Tetragonal ZrNbNi12Sb2 from first principles

This crystal was modelled from ZrPd6Sb (P4/mmm) by replacing 50% of the Zr by Nb in an ordered pattern, then replacing Pd by Ni.

Method
r2SCAN: meta-GGA DFT, gave the structure
HSE06: hybrid DFT, relaxed for itself
PBEsol: plane-wave DFT, relaxed for itself
PET-OMat-S: machine-learned potential, relaxed for itself

Computing times, on virtual CPUs of a shared AMD EPYC server
Method | k-points | One run
r2SCAN | 6×6×6 | 1.8 min on 1 CPU
PBEsol | 6×6×6 | 67 s on 1 CPU
r2SCAN (second run) | 6×6×6 | 1.8 min on 2 CPUs
HSE06 | 6×6×6 | 72 s on 12 CPUs
PET-OMat-S | n/a | under 1 s on 1 CPU
One run is the wall time to compute the 16-atom cell from scratch, at fixed geometry with those k-points, plus any analysis of its bands, orbitals and charges, which differs between methods.

The properties listed below are for a state with no moment on Ni. HSE06 tends to make a metal's bands too wide and its moments too large, so a GGA is often nearer to measurement. The density of states is a broadened average over interpolated bands, and can be 20% or more from the value at the Fermi level itself.

Structure
Tetragonal, I4/mmm (No. 139), with a = 7.371 Å, c = 7.365 Å
Nb 2a (0, 0, 0)
Zr 2b (0, 0, 1/2)
Ni 8h (0.247, 0.247, 0), 16n (0, 0.247, 0.246)
Sb 4c (0, 1/2, 0)

Stability
At 0 K, PBEsol finds no imaginary vibration at the zone centre.

Properties
Property | Method and value
Formation energy (eV/atom) | r2SCAN gives −0.200, HSE06 gives −0.226, PBEsol gives −0.269, PET-OMat-S gives −0.233
Volume per atom (Å³) | r2SCAN gives 12.50, HSE06 gives 12.41, PBEsol gives 12.36, PET-OMat-S gives 12.85
Bulk modulus (GPa) | r2SCAN gives 194, PBEsol gives 199, PET-OMat-S gives 163
Density of states within 0.4 eV of E_F (states/eV per atom) | r2SCAN gives 0.57, HSE06 gives 0.37, PBEsol gives 0.58
Shear modulus (GPa) | r2SCAN gives 81, PBEsol gives 83, PET-OMat-S gives 62
Debye temperature from elasticity (K) | r2SCAN gives 421, PBEsol gives 427, PET-OMat-S gives 371
Highest phonon at Γ (cm⁻¹) | PBEsol gives 255, PET-OMat-S gives 239

It has no band gap in r2SCAN, and the states at the Fermi level are mainly Ni d. It has none in HSE06 either.